Relaxed structures: Sc3InN4

In Sc3InN4, every Sc atom was replaced by Al or Y. Each began in the structure of Sc3InN4, and the atoms and the lattice relaxed within its symmetry.

Al3InN4 (I4/mmm), held on the lattice of Sc3InN4, relaxed in PBEsol (VASP):
{"group": "I4/mmm", "cell": {"a": 4.516, "c": 9.068}, "sites": [["Al", "2b", 0, 0, 0.5], ["Al", "4d", 0, 0.5, 0.25], ["In", "2a", 0, 0, 0], ["N", "4c", 0, 0.5, 0], ["N", "4e", 0, 0, 0.2689]]}
